Relaxed structures: NaTaN2

In NaTaN2, every Ta atom was replaced by Nb or Sb. Each began in the structure of NaTaN2, and the atoms and the lattice relaxed within its symmetry.

NaTaN2 (R-3m), relaxed in PBE (CP2K):
{"group": "R-3m", "cell": {"a": 3.128, "c": 17.09}, "sites": [["N", "6c", 0, 0, 0.2699], ["Na", "3b", 0, 0, 0.5], ["Ta", "3a", 0, 0, 0]]}

NaSbN2 (R-3m), relaxed in PBE (CP2K):
{"group": "R-3m", "cell": {"a": 3.248, "c": 17.541}, "sites": [["N", "6c", 0, 0, 0.267], ["Na", "3b", 0, 0, 0.5], ["Sb", "3a", 0, 0, 0]]}
